Crystal record: LaCoH5 (Immm)

The starting structure is a calculated one from the Alexandria database (agm005782713).

Structure relaxed by r2SCAN in the program VASP. Relaxed separately: PBEsol (VASP) and the machine-learned potential PET-OMat-S.

Computing times, on virtual CPUs of a shared Intel Xeon server
Method | k-points | One run
r2SCAN (VASP) | 12×12×12 | not given
r2SCAN (GPAW) | 12×12×12 | 5.5 min on 6 CPUs
PBEsol (VASP) | 12×12×12 | not given
TASK (VASP) | 12×12×12 | not given
MS2 (GPAW) | 12×12×12 | 5.5 min on 6 CPUs
PET-OMat-S | n/a | under 1 s on 1 CPU
PBEsol+DMFT (w2dynamics) | 12×12×12 | not given
One run is the wall time to compute the 7-atom cell from scratch, at fixed geometry with those k-points, plus any analysis of its bands, orbitals and charges, which differs between methods. DMFT's k-points and times are for primitive cells, which can have fewer atoms, and one run covers its bands and all the iterations of its loop.

A machine-learned potential finds that this structure, once disturbed, distorts and gains at least 8 meV per atom. The properties listed below are for a state with no moment on Co. The density of states is a broadened average over interpolated bands, and can be 20% or more from the value at the Fermi level itself. The k-mesh alone can make changes of about 3% in the density of states, so its trend here is hardly resolved.

The crystal is orthorhombic (Immm). Its primitive cell in fractional coordinates:
a, b, c = 4.555, 4.555, 4.555 Å; α, β, γ = 130.5°, 116.22°, 84.77°
H 0.5 0 0.5
H 0.5742 0.3421 0.2321
H 0.4258 0.6579 0.7679
H 0.11 0.3421 0.7679
H 0.89 0.6579 0.2321
Co 0.5 0.5 0
La 0 0 0

At 0 K, PET-OMat-S finds it unstable, with imaginary vibration in a supercell of 56 atoms (down to 559i cm⁻¹).

Property | Method and value
Formation energy (eV/atom) | r2SCAN gives −0.466, PBEsol gives −0.478, PET-OMat-S gives −0.424
Volume per atom (Å³) | r2SCAN gives 8.82, PBEsol gives 8.47, PET-OMat-S gives 8.83
Bulk modulus (GPa) | PET-OMat-S gives 78
Density of states at E_F (states/eV per atom) | r2SCAN gives 0.10, PBEsol gives 0.11

It has no band gap in r2SCAN, and the states at the Fermi level are mainly Co d. The hybrid HSEsol in the program VASP has no result, as it failed a test of convergence. The hybrid HSE06 in the program VASP has no result, as it failed a test of convergence. Dynamical mean-field theory (PBEsol+DMFT in w2dynamics; U = 7.3 eV and J = 0.88 eV on Co d; no 4f states) describes the paramagnet at 600 K. Such results depend on U and J. The paramagnet is a Fermi liquid. It has a mass enhancement of 1.5 and no large unscreened d moment.